Relaxed structures from a DFT study of Ru on La's site in La2O3 (P-3m1)

They can include metastable forms and reference structures, such as a clean host or a free molecule. Learned potentials proposed many of the starting structures, and made any amorphous part.

A periodic cell (La47O72Ru, charge -1, atomic moments summing to 2 μB), relaxed in r2SCAN:
120
Lattice="-11.8058 -6.8161 0 0 -13.6322 0 -7.8705 0 12.2532" pbc="T T T"
O -5.913 -17.03 0.008
O -7.869 -13.629 0
O -9.846 -10.226 0.01
O -7.866 -6.832 0.013
O -3.951 -6.804 0.003
O -0.014 -6.792 0.009
O -9.864 -17.042 0.142
La -9.758 -14.741 1.514
La -5.837 -14.721 1.515
La -11.804 -11.374 1.511
La -7.86 -11.326 1.497
La -3.899 -11.305 1.505
La -9.879 -7.962 1.486
La -2.008 -7.963 1.489
La -5.936 -7.936 1.513
La -7.812 -4.479 1.52
La -3.915 -4.538 1.502
La -1.919 -1.102 1.513
Ru -10.939 -17.658 1.92
O -9.865 -5.649 2.05
O -11.801 -15.915 2.065
O -7.781 -15.848 2.183
O -2.18 -12.599 2.173
O -9.822 -12.472 2.171
O -5.891 -12.46 2.161
O -11.795 -9.114 2.217
O -7.9 -9.07 2.179
O -3.964 -9.037 2.212
O -5.885 -5.667 2.175
O -1.971 -5.68 2.176
O -3.904 -2.269 2.17
O -11.79 -18.146 3.764
O -13.738 -14.774 3.94
O -9.82 -14.729 3.949
O -9.85 -7.894 3.942
O -5.879 -14.746 3.978
O -11.799 -11.362 3.972
O -7.86 -11.335 3.951
O -3.949 -11.302 3.992
O -13.749 -7.955 4.01
O -5.926 -7.939 3.974
O -7.847 -4.548 3.955
O -3.926 -4.54 3.963
La -13.752 -19.269 4.5
La -11.776 -15.902 4.6
La -7.867 -15.899 4.611
La -13.759 -12.497 4.614
La -9.818 -12.472 4.621
La -5.896 -12.47 4.615
La -11.795 -9.082 4.634
La -7.891 -9.065 4.618
La -3.93 -9.051 4.631
La -5.891 -5.675 4.627
La -9.854 -5.628 4.599
La -3.918 -2.268 4.616
O -9.891 -17.052 6.058
O -13.696 -17.017 6.089
O -15.726 -13.643 6.106
O -11.793 -13.637 6.131
O -7.878 -13.608 6.122
O -13.78 -10.237 6.117
O -9.823 -10.204 6.106
O -11.789 -6.701 6.093
O -5.912 -3.428 6.118
O -3.975 -13.603 6.161
O -5.924 -10.21 6.169
O -7.888 -6.821 6.152
La -13.776 -14.772 7.624
La -9.858 -14.734 7.642
La -15.747 -11.365 7.629
La -11.817 -11.353 7.641
La -13.805 -7.917 7.598
La -9.828 -7.923 7.645
La -7.865 -4.556 7.624
La -11.84 -4.539 7.631
La -5.913 -1.114 7.634
La -15.793 -18.198 7.655
La -7.882 -11.348 7.672
La -5.937 -7.989 7.672
O -11.823 -9.06 8.228
O -7.893 -2.273 8.246
O -15.746 -15.916 8.298
O -11.813 -15.894 8.293
O -13.783 -12.504 8.281
O -9.847 -12.473 8.316
O -5.94 -12.487 8.34
O -15.745 -9.093 8.256
O -7.895 -9.096 8.343
O -13.819 -5.653 8.303
O -5.9 -5.715 8.289
O -9.85 -5.645 8.281
O -13.826 -7.914 10.033
O -7.86 -4.584 10.047
O -15.808 -18.175 10.149
O -17.737 -14.811 10.142
O -13.8 -14.775 10.066
O -9.876 -14.747 10.056
O -15.757 -11.366 10.066
O -11.831 -11.365 10.055
O -7.907 -11.364 10.141
O -17.698 -7.949 10.051
O -9.838 -7.915 10.052
O -11.837 -4.54 10.079
La -15.737 -15.899 10.742
La -11.81 -15.893 10.738
La -17.724 -12.515 10.74
La -13.775 -12.495 10.733
La -15.751 -9.084 10.724
La -11.824 -9.067 10.707
La -13.808 -5.671 10.74
La -9.851 -5.661 10.736
La -7.887 -2.269 10.717
La -9.857 -12.491 10.816
La -17.795 -19.339 10.857
La -7.951 -9.122 10.859
O -10.115 -10.016 12.11
O -7.87 -0.311 12.108
O -11.849 -13.645 12.175
O -13.833 -10.18 12.233
O -9.846 -3.45 12.219

A periodic cell (La47O72Ru, charge +1, atomic moments summing to 1.9 μB), relaxed in r2SCAN:
120
Lattice="-11.8058 -6.8161 0 0 -13.6322 0 -7.8705 0 12.2532" pbc="T T T"
O -11.809 -20.002 0.128
O -10.208 -17.242 0.123
O -11.805 -13.817 0.143
O -3.779 -13.546 0.142
O -1.554 -10.476 0.139
O -8.032 -6.723 0.145
Ru -11.801 -18.179 1.235
La -9.929 -14.87 1.528
La -5.871 -14.756 1.494
La -11.81 -11.396 1.491
La -7.871 -11.363 1.526
La -3.801 -11.399 1.533
La -1.883 -8.042 1.519
La -5.93 -7.935 1.493
La -9.877 -7.83 1.524
La -7.985 -4.565 1.511
La -3.936 -4.546 1.492
La -1.928 -1.022 1.519
O -7.891 -15.911 2.039
O -11.798 -9.067 2.034
O -3.913 -9.11 2.03
O -9.829 -12.556 2.149
O -5.856 -12.46 2.148
O -7.928 -9.068 2.147
O -5.952 -5.651 2.125
O -1.971 -5.742 2.126
O -3.884 -2.248 2.127
O -11.812 -16.38 2.243
O -10.263 -5.437 2.231
O -1.57 -12.272 2.252
O -13.725 -14.805 3.87
O -9.894 -14.807 3.898
O -5.894 -14.765 3.898
O -11.808 -11.372 3.895
O -3.882 -11.39 3.9
O -13.767 -7.897 3.875
O -9.843 -7.884 3.891
O -5.911 -7.948 3.896
O -7.932 -4.573 3.864
O -3.936 -4.547 3.915
O -7.873 -11.361 3.998
La -7.864 -15.915 4.6
La -13.777 -12.52 4.584
La -9.869 -12.527 4.59
La -5.867 -12.508 4.592
La -11.814 -9.092 4.601
La -7.883 -9.05 4.59
La -3.932 -9.079 4.599
La -5.922 -5.666 4.581
La -3.915 -2.266 4.584
La -13.764 -19.322 4.682
La -11.822 -15.914 4.682
La -9.838 -5.666 4.686
O -11.806 -18.179 5.041
O -7.872 -13.731 6.108
O -11.844 -13.649 6.058
O -13.779 -10.198 6.074
O -9.922 -10.174 6.109
O -5.821 -10.177 6.109
O -7.87 -6.78 6.055
O -3.906 -6.827 6.074
O -5.929 -3.434 6.068
O -3.912 -0.026 6.06
O -14.044 -16.838 6.196
O -11.842 -7.154 6.199
O -9.527 -3.281 6.2
La -13.757 -14.754 7.635
La -15.742 -11.364 7.617
La -7.872 -11.361 7.561
La -13.803 -7.947 7.632
La -7.864 -4.572 7.635
La -11.805 -4.548 7.585
La -15.754 -18.082 7.654
La -9.749 -14.811 7.652
La -11.797 -11.355 7.655
La -9.919 -8.013 7.657
La -5.903 -7.967 7.651
La -5.917 -1.128 7.656
O -9.843 -12.51 8.232
O -5.896 -12.493 8.235
O -7.878 -9.082 8.233
O -11.757 -15.923 8.252
O -13.759 -12.454 8.307
O -15.791 -9.101 8.302
O -9.876 -5.718 8.257
O -5.872 -5.717 8.302
O -13.784 -5.632 8.251
O -15.728 -15.822 8.396
O -11.891 -9.119 8.398
O -7.805 -2.33 8.398
O -7.874 -11.362 9.911
O -13.68 -14.725 10.12
O -15.743 -11.362 10.056
O -13.868 -7.891 10.117
O -7.88 -4.654 10.121
O -11.807 -4.547 10.072
O -15.781 -18.108 10.15
O -17.706 -14.826 10.163
O -9.759 -14.775 10.15
O -11.756 -11.33 10.173
O -9.882 -8.031 10.16
O -17.765 -7.923 10.171
La -17.768 -19.266 10.732
La -11.741 -15.934 10.739
La -9.776 -12.477 10.724
La -7.873 -9.16 10.727
La -9.896 -5.73 10.74
La -13.786 -5.608 10.739
La -15.63 -15.819 10.759
La -17.657 -12.538 10.753
La -13.767 -12.432 10.757
La -15.807 -9.116 10.752
La -11.949 -9.033 10.76
La -7.853 -2.419 10.761
O -13.713 -17.007 12.195
O -15.684 -13.591 12.19
O -17.701 -10.298 12.192
O -13.848 -10.193 12.187
O -11.873 -6.781 12.193
O -9.842 -3.488 12.192

A periodic cell (La47O72Ru, charge +3, atomic moments summing to 1.8 μB), relaxed in r2SCAN:
120
Lattice="-11.8058 -6.8161 0 0 -13.6322 0 -7.8705 0 12.2532" pbc="T T T"
O -5.941 -17.025 0.012
O -7.9 -13.613 0.021
O -9.831 -10.162 0.027
O -5.84 -10.247 0.035
O -3.915 -6.815 0.02
O -1.955 -3.314 0.015
O -11.829 -13.739 0.123
O -3.754 -13.496 0.098
O -8.017 -6.755 0.112
O -10.519 -17.408 0.297
La -3.937 -11.256 1.416
La -2.052 -7.924 1.448
La -1.895 -1.139 1.411
La -9.837 -14.658 1.477
La -5.889 -14.734 1.496
O -1.213 -12.026 1.48
La -11.815 -11.351 1.513
La -7.848 -11.337 1.507
La -9.879 -8 1.461
La -5.934 -7.942 1.513
La -7.811 -4.557 1.469
La -3.934 -4.511 1.485
Ru -11.517 -17.979 1.856
O -7.928 -15.91 2.043
O -5.867 -12.461 2.137
O -5.92 -5.652 2.136
O -1.985 -5.644 2.145
O -3.898 -2.227 2.11
O -11.777 -16.191 2.169
O -9.826 -12.474 2.16
O -11.824 -9.113 2.208
O -7.887 -9.083 2.167
O -3.989 -9.049 2.2
O -10.106 -5.471 2.176
O -11.887 -18.186 3.801
O -3.795 -11.403 3.812
O -13.767 -7.747 3.804
O -13.723 -14.774 3.883
O -9.902 -14.762 3.865
O -5.928 -14.768 3.905
O -9.853 -7.854 3.911
O -7.934 -4.562 3.861
O -3.95 -4.507 3.927
O -11.806 -11.351 3.964
O -7.841 -11.344 3.966
O -5.927 -7.929 3.962
La -3.893 -2.227 4.54
La -7.91 -15.899 4.559
La -13.785 -12.486 4.573
La -9.825 -12.477 4.609
La -5.852 -12.473 4.562
La -7.908 -9.051 4.592
La -3.926 -9.075 4.593
La -11.833 -9.048 4.593
La -5.919 -5.652 4.597
La -11.824 -15.864 4.726
La -9.853 -5.655 4.737
La -13.799 -19.28 4.833
O -9.925 -17.049 6.018
O -13.799 -10.094 6.017
O -15.707 -20.39 6.075
O -13.732 -17.023 6.089
O -11.825 -13.694 6.095
O -7.902 -13.672 6.072
O -9.856 -10.168 6.08
O -5.789 -10.226 6.127
O -3.911 -6.828 6.089
O -11.839 -6.692 6.097
O -7.93 -6.749 6.106
O -5.956 -3.444 6.095
La -13.762 -14.706 7.635
La -9.836 -14.733 7.639
La -15.767 -11.353 7.586
La -7.887 -11.352 7.603
La -11.797 -11.307 7.597
La -9.84 -7.928 7.62
La -5.939 -1.15 7.575
La -15.832 -18.138 7.721
La -5.897 -7.984 7.656
La -13.827 -7.931 7.667
La -7.847 -4.57 7.65
La -11.836 -4.512 7.706
O -9.859 -12.465 8.237
O -13.78 -12.434 8.249
O -11.844 -9.036 8.239
O -7.898 -2.3 8.245
O -11.815 -15.88 8.308
O -5.943 -12.512 8.281
O -15.76 -9.101 8.251
O -7.873 -9.077 8.259
O -5.882 -5.736 8.308
O -13.841 -5.622 8.327
O -9.863 -5.628 8.278
O -15.701 -15.858 8.355
O -7.923 -11.359 10.029
O -11.805 -11.338 10.03
O -17.696 -7.977 9.985
O -9.842 -7.886 10.003
O -13.72 -14.688 10.127
O -9.855 -14.717 10.06
O -15.754 -11.35 10.075
O -13.871 -7.888 10.112
O -7.854 -4.626 10.108
O -11.835 -4.521 10.135
O -15.872 -18.115 10.234
O -17.725 -14.859 10.219
La -11.762 -15.876 10.739
La -15.637 -15.816 10.741
La -17.69 -12.531 10.738
La -9.853 -12.46 10.745
La -13.763 -12.403 10.708
La -15.797 -9.087 10.708
La -11.83 -9.029 10.7
La -9.859 -5.672 10.726
La -7.868 -2.289 10.701
La -17.843 -19.398 10.765
La -7.995 -9.118 10.759
La -13.835 -5.633 10.755
O -10.107 -9.896 12.122
O -19.553 -7.173 12.126

A periodic cell (La47O72Ru, charge -3), relaxed in r2SCAN:
120
Lattice="-11.8058 -6.8161 0 0 -13.6322 0 -7.8705 0 12.2532" pbc="T T T"
O -9.864 -10.275 0.008
O -3.991 -6.792 0.001
O -9.715 -16.967 0.114
La -5.83 -14.722 1.525
La -11.807 -11.393 1.525
La -7.876 -11.363 1.509
La -3.906 -11.309 1.513
La -9.88 -7.994 1.515
La -5.946 -7.934 1.519
La -2.024 -7.949 1.513
La -3.952 -4.537 1.515
La -1.914 -1.113 1.524
La -9.786 -14.844 1.556
La -7.921 -4.459 1.564
Ru -10.779 -17.574 2.036
O -11.887 -15.79 2.038
O -9.795 -5.799 2.041
O -7.723 -15.822 2.232
O -2.212 -12.623 2.187
O -9.834 -12.48 2.191
O -5.894 -12.464 2.18
O -11.816 -9.133 2.239
O -7.889 -9.102 2.188
O -3.978 -9.049 2.223
O -5.894 -5.682 2.195
O -1.991 -5.668 2.191
O -3.901 -2.273 2.188
O -11.843 -18.178 3.782
O -13.779 -14.763 3.983
O -9.8 -14.689 4.031
O -5.866 -14.743 4.017
O -11.813 -11.368 3.996
O -7.858 -11.348 3.962
O -3.961 -11.307 4.005
O -13.759 -7.966 4.029
O -9.858 -7.95 3.99
O -5.928 -7.961 3.984
O -7.801 -4.565 4.045
O -3.934 -4.54 3.979
La -13.76 -19.273 4.518
La -11.753 -15.953 4.478
La -9.885 -5.603 4.478
La -7.884 -15.915 4.612
La -13.771 -12.499 4.633
La -9.822 -12.46 4.637
La -5.903 -12.477 4.635
La -7.892 -9.081 4.635
La -3.937 -9.065 4.648
La -5.879 -5.702 4.64
La -3.927 -2.275 4.638
La -11.807 -9.088 4.658
O -9.886 -17.061 6.092
O -13.746 -17.049 6.12
O -13.792 -10.242 6.132
O -9.808 -10.219 6.132
O -3.932 -6.831 6.12
O -11.841 -6.735 6.125
O -11.801 -13.571 6.192
O -7.848 -13.574 6.168
O -3.984 -13.604 6.191
O -5.946 -10.229 6.192
O -7.834 -6.896 6.211
O -5.878 -3.428 6.159
La -13.776 -14.787 7.61
La -9.872 -14.743 7.62
La -15.763 -11.36 7.648
La -11.817 -11.38 7.65
La -13.792 -7.918 7.611
La -9.817 -7.937 7.642
La -7.876 -4.564 7.597
La -11.831 -4.548 7.599
La -15.784 -18.2 7.681
La -7.87 -11.362 7.711
La -5.955 -7.991 7.7
La -5.915 -1.113 7.65
O -11.811 -9.074 8.233
O -7.898 -2.273 8.232
O -15.756 -15.921 8.307
O -11.818 -15.904 8.28
O -13.801 -12.511 8.282
O -9.833 -12.48 8.345
O -15.745 -9.085 8.275
O -13.813 -5.658 8.315
O -9.847 -5.671 8.274
O -5.909 -5.714 8.3
O -5.93 -12.491 8.387
O -7.902 -9.115 8.393
O -13.794 -14.781 10.044
O -9.885 -14.758 10.038
O -11.839 -11.386 10.049
O -13.803 -7.928 10.023
O -7.872 -4.57 10.013
O -15.77 -11.365 10.072
O -17.709 -7.954 10.073
O -9.839 -7.929 10.075
O -11.831 -4.547 10.06
O -15.795 -18.192 10.159
O -17.755 -14.803 10.158
O -7.887 -11.369 10.199
La -11.824 -15.909 10.729
La -13.795 -12.515 10.736
La -15.741 -9.074 10.736
La -11.823 -9.09 10.712
La -9.841 -5.663 10.729
La -7.903 -2.273 10.708
La -15.748 -15.908 10.774
La -17.748 -12.51 10.759
La -9.861 -12.498 10.833
La -13.8 -5.684 10.76
La -17.778 -19.347 10.915
La -7.947 -9.124 10.913
O -10.141 -10.081 12.101
O -7.903 -0.331 12.114
O -13.735 -16.994 12.237
O -15.686 -13.62 12.231
O -11.851 -13.643 12.175
O -13.828 -10.193 12.225
O -15.7 -6.914 12.202
O -7.93 -6.714 12.2
O -9.844 -3.451 12.213

A periodic cell (La47O72Ru, charge -2, atomic moments summing to 1 μB), relaxed in r2SCAN:
120
Lattice="-11.8058 -6.8161 0 0 -13.6322 0 -7.8705 0 12.2532" pbc="T T T"
O -9.839 -10.262 0.01
O -3.965 -6.801 0.002
O -9.741 -16.987 0.092
La -9.78 -14.812 1.531
La -5.834 -14.732 1.524
La -11.799 -11.392 1.523
La -7.869 -11.353 1.509
La -3.9 -11.316 1.514
La -9.876 -7.966 1.517
La -1.994 -7.978 1.517
La -5.933 -7.943 1.522
La -7.881 -4.479 1.536
La -3.93 -4.549 1.514
La -1.912 -1.119 1.52
Ru -10.84 -17.62 1.953
O -11.828 -15.852 2.128
O -9.807 -5.73 2.128
O -7.752 -15.844 2.216
O -2.185 -12.619 2.172
O -9.826 -12.493 2.185
O -5.89 -12.468 2.177
O -11.798 -9.135 2.231
O -7.89 -9.091 2.193
O -3.964 -9.048 2.225
O -5.894 -5.679 2.185
O -1.974 -5.691 2.187
O -3.897 -2.279 2.179
O -11.798 -18.167 3.796
O -13.76 -14.771 3.982
O -9.808 -14.731 4
O -5.865 -14.75 4
O -11.803 -11.378 3.985
O -7.858 -11.353 3.962
O -3.946 -11.313 4
O -13.743 -7.969 4.012
O -5.924 -7.952 3.984
O -9.848 -7.943 3.988
O -7.831 -4.553 4.007
O -3.927 -4.545 3.971
La -13.74 -19.277 4.5
La -11.773 -15.932 4.581
La -7.863 -15.907 4.622
La -13.766 -12.503 4.63
La -9.817 -12.484 4.631
La -5.893 -12.479 4.627
La -7.885 -9.086 4.634
La -3.934 -9.065 4.649
La -5.888 -5.687 4.633
La -9.863 -5.642 4.581
La -3.915 -2.273 4.627
La -11.797 -9.101 4.654
O -9.878 -17.062 6.095
O -13.716 -17.04 6.113
O -15.732 -13.646 6.127
O -7.863 -13.604 6.149
O -13.776 -10.244 6.127
O -9.817 -10.229 6.135
O -11.803 -6.737 6.116
O -5.893 -3.427 6.141
O -11.791 -13.618 6.164
O -3.965 -13.615 6.173
O -5.926 -10.226 6.17
O -7.865 -6.853 6.175
La -13.771 -14.784 7.627
La -9.857 -14.749 7.644
La -15.749 -11.37 7.637
La -13.79 -7.926 7.611
La -9.819 -7.939 7.646
La -7.868 -4.565 7.625
La -11.824 -4.547 7.627
La -5.905 -1.126 7.64
La -15.774 -18.205 7.662
La -11.806 -11.373 7.652
La -7.873 -11.365 7.688
La -5.932 -7.988 7.679
O -11.81 -9.075 8.241
O -15.746 -15.926 8.298
O -11.808 -15.905 8.296
O -13.782 -12.511 8.284
O -9.833 -12.488 8.337
O -15.735 -9.097 8.265
O -13.801 -5.665 8.312
O -9.844 -5.667 8.285
O -5.901 -5.714 8.294
O -7.889 -2.28 8.251
O -5.929 -12.497 8.353
O -7.888 -9.112 8.357
O -13.808 -7.927 10.038
O -7.859 -4.587 10.046
O -15.786 -18.197 10.138
O -17.738 -14.805 10.131
O -13.79 -14.784 10.06
O -9.87 -14.757 10.067
O -15.754 -11.371 10.067
O -11.824 -11.381 10.061
O -17.695 -7.961 10.054
O -9.83 -7.931 10.061
O -11.825 -4.551 10.075
O -7.889 -11.373 10.162
La -11.814 -15.906 10.741
La -13.778 -12.512 10.738
La -15.741 -9.087 10.731
La -11.816 -9.082 10.719
La -9.84 -5.674 10.741
La -7.883 -2.281 10.72
La -15.743 -15.916 10.759
La -17.72 -12.519 10.75
La -9.849 -12.493 10.831
La -13.796 -5.684 10.755
La -17.773 -19.351 10.864
La -7.929 -9.124 10.863
O -10.114 -10.05 12.113
O -7.852 -0.33 12.122
O -13.751 -17.021 12.245
O -15.71 -13.628 12.24
O -11.853 -13.645 12.181
O -13.827 -10.194 12.237
O -15.735 -6.88 12.241
O -7.894 -6.788 12.24
O -9.842 -3.466 12.226

A periodic cell (La47O72Ru, atomic moments summing to 2.9 μB), relaxed in r2SCAN:
120
Lattice="-11.8058 -6.8161 0 0 -13.6322 0 -7.8705 0 12.2532" pbc="T T T"
O -5.922 -17.026 0.002
O -7.877 -13.624 -0.001
O -9.842 -10.211 0.002
O -7.889 -6.816 0.025
O -0.012 -6.81 0.016
O -10.026 -17.128 0.28
La -9.787 -14.685 1.498
La -5.861 -14.73 1.505
La -11.813 -11.358 1.493
La -7.85 -11.321 1.494
La -3.896 -11.309 1.499
La -9.881 -7.972 1.483
La -5.925 -7.939 1.499
La -2.018 -7.948 1.473
La -7.797 -4.522 1.503
La -3.914 -4.524 1.485
La -1.925 -1.083 1.5
Ru -11.027 -17.704 1.899
O -11.814 -15.934 2.07
O -7.837 -15.873 2.13
O -5.885 -12.466 2.149
O -9.898 -5.647 2.069
O -2.127 -12.559 2.16
O -9.824 -12.456 2.159
O -11.808 -9.106 2.201
O -7.893 -9.067 2.169
O -3.961 -9.041 2.2
O -5.883 -5.666 2.161
O -1.974 -5.668 2.159
O -3.908 -2.252 2.152
O -11.728 -18.105 3.717
O -13.747 -14.757 3.926
O -9.836 -14.727 3.91
O -7.85 -11.336 3.946
O -9.847 -7.906 3.94
O -7.863 -4.554 3.918
O -3.934 -4.528 3.942
O -5.899 -14.757 3.954
O -11.8 -11.357 3.956
O -3.941 -11.306 3.979
O -13.755 -7.934 3.99
O -5.923 -7.938 3.963
La -13.751 -19.26 4.492
La -11.796 -15.852 4.629
La -7.877 -15.899 4.587
La -13.771 -12.479 4.599
La -9.815 -12.461 4.612
La -5.89 -12.479 4.6
La -11.804 -9.081 4.618
La -7.887 -9.07 4.608
La -3.93 -9.049 4.618
La -9.83 -5.667 4.639
La -5.888 -5.672 4.616
La -3.92 -2.26 4.597
O -9.885 -17.042 6.029
O -13.672 -17.014 6.053
O -11.791 -13.649 6.101
O -7.888 -13.614 6.105
O -3.96 -13.592 6.129
O -13.783 -10.227 6.09
O -9.822 -10.21 6.096
O -7.9 -6.797 6.12
O -3.926 -6.821 6.1
O -11.793 -6.672 6.059
O -5.925 -3.436 6.103
O -5.916 -10.206 6.173
La -15.804 -18.193 7.646
La -13.768 -14.755 7.612
La -9.842 -14.73 7.636
La -15.741 -11.373 7.614
La -11.807 -11.334 7.624
La -13.819 -7.912 7.595
La -9.831 -7.919 7.625
La -7.857 -4.551 7.627
La -11.837 -4.524 7.627
La -5.92 -1.128 7.603
La -7.889 -11.343 7.657
La -5.924 -7.992 7.665
O -15.748 -9.098 8.234
O -11.829 -9.041 8.21
O -7.89 -2.276 8.242
O -15.729 -15.909 8.291
O -11.808 -15.88 8.277
O -13.768 -12.494 8.265
O -9.847 -12.469 8.301
O -5.94 -12.499 8.316
O -7.897 -9.079 8.319
O -5.898 -5.726 8.288
O -13.828 -5.638 8.295
O -9.851 -5.637 8.261
O -9.865 -14.737 10.046
O -11.822 -11.351 10.039
O -17.692 -7.965 10.024
O -13.832 -7.904 10.029
O -9.851 -7.895 10.026
O -7.855 -4.587 10.048
O -13.786 -14.755 10.057
O -15.756 -11.37 10.056
O -7.896 -11.352 10.119
O -11.845 -4.528 10.072
O -15.834 -18.153 10.167
O -17.731 -14.839 10.162
La -15.694 -15.872 10.72
La -11.792 -15.879 10.727
La -17.719 -12.519 10.731
La -13.759 -12.473 10.723
La -15.746 -9.094 10.704
La -11.83 -9.056 10.697
La -13.812 -5.662 10.73
La -9.861 -5.641 10.717
La -7.886 -2.273 10.711
La -17.803 -19.382 10.806
La -9.849 -12.481 10.794
La -7.99 -9.103 10.809
O -10.097 -10.002 12.093
O -7.848 -0.293 12.088
O -11.833 -13.63 12.173
O -13.827 -10.178 12.221
O -11.812 -6.799 12.242
O -9.848 -3.438 12.199

A periodic cell (La47O72Ru, charge +2, atomic moments summing to 2.8 μB), relaxed in r2SCAN:
120
Lattice="-11.8058 -6.8161 0 0 -13.6322 0 -7.8705 0 12.2532" pbc="T T T"
O -11.803 -19.889 0.141
O -10.327 -17.32 0.14
O -1.484 -10.509 0.141
O -11.805 -13.848 0.154
O -3.752 -13.526 0.154
O -8.058 -6.712 0.153
Ru -11.806 -18.177 1.262
La -9.919 -14.838 1.525
La -5.883 -14.761 1.492
La -11.806 -11.384 1.492
La -7.871 -11.361 1.523
La -3.835 -11.399 1.526
La -1.894 -8.019 1.513
La -5.92 -7.94 1.491
La -9.858 -7.849 1.528
La -7.963 -4.579 1.512
La -3.934 -4.546 1.484
La -1.948 -1.041 1.51
O -7.906 -15.922 2.018
O -11.802 -9.051 2.019
O -3.904 -9.114 2.019
O -9.83 -12.556 2.144
O -5.857 -12.462 2.144
O -7.923 -9.066 2.146
O -5.951 -5.654 2.115
O -1.966 -5.739 2.116
O -3.885 -2.245 2.115
O -11.807 -16.458 2.265
O -1.488 -12.221 2.266
O -10.317 -5.405 2.266
O -13.711 -14.805 3.855
O -9.904 -14.807 3.883
O -5.902 -14.771 3.889
O -11.806 -11.363 3.89
O -3.872 -11.401 3.884
O -5.903 -7.952 3.89
O -13.775 -7.881 3.855
O -9.838 -7.879 3.885
O -7.934 -4.585 3.854
O -3.934 -4.546 3.903
O -7.87 -11.362 3.997
La -7.871 -15.923 4.593
La -13.776 -12.516 4.578
La -9.869 -12.524 4.589
La -5.865 -12.513 4.592
La -11.819 -9.082 4.595
La -3.922 -9.083 4.595
La -7.878 -9.05 4.592
La -5.917 -5.668 4.576
La -3.918 -2.268 4.577
La -13.763 -19.323 4.711
La -11.821 -15.91 4.711
La -9.837 -5.668 4.713
O -11.807 -18.178 5.052
O -11.841 -13.652 6.054
O -7.875 -13.74 6.105
O -13.786 -10.189 6.065
O -9.928 -10.17 6.107
O -5.81 -10.176 6.107
O -7.868 -6.778 6.055
O -3.896 -6.824 6.066
O -5.928 -3.441 6.065
O -3.902 -0.025 6.055
O -14.044 -16.837 6.187
O -11.85 -7.154 6.189
O -9.525 -3.281 6.187
La -7.869 -11.362 7.546
La -15.755 -18.074 7.649
La -9.74 -14.812 7.648
La -13.747 -14.741 7.631
La -15.739 -11.362 7.614
La -11.799 -11.347 7.644
La -9.922 -8.018 7.647
La -5.893 -7.966 7.644
La -13.813 -7.949 7.635
La -7.858 -4.585 7.631
La -11.806 -4.548 7.595
La -5.923 -1.141 7.642
O -9.847 -12.509 8.22
O -5.889 -12.502 8.22
O -7.874 -9.076 8.22
O -11.751 -15.922 8.254
O -13.756 -12.446 8.306
O -15.797 -9.101 8.306
O -9.878 -5.722 8.255
O -5.864 -5.721 8.308
O -13.788 -5.628 8.255
O -15.712 -15.812 8.396
O -11.9 -9.111 8.395
O -7.805 -2.348 8.396
O -7.871 -11.362 9.888
O -13.662 -14.712 10.127
O -15.742 -11.362 10.063
O -13.882 -7.885 10.129
O -7.876 -4.673 10.128
O -11.806 -4.547 10.082
O -15.789 -18.096 10.157
O -17.699 -14.839 10.173
O -9.745 -14.77 10.157
O -11.75 -11.318 10.172
O -9.885 -8.036 10.157
O -17.776 -7.928 10.172
La -17.759 -19.277 10.693
La -11.728 -15.933 10.737
La -9.782 -12.473 10.693
La -13.761 -12.419 10.75
La -7.877 -9.152 10.693
La -9.899 -5.737 10.735
La -13.79 -5.6 10.738
La -15.606 -15.806 10.753
La -17.648 -12.546 10.755
La -15.815 -9.119 10.751
La -11.962 -9.022 10.751
La -7.852 -2.443 10.753
O -13.723 -17.014 12.201
O -15.696 -13.597 12.203
O -17.698 -10.282 12.205
O -13.829 -10.206 12.204
O -11.853 -6.789 12.202
O -9.84 -3.468 12.201
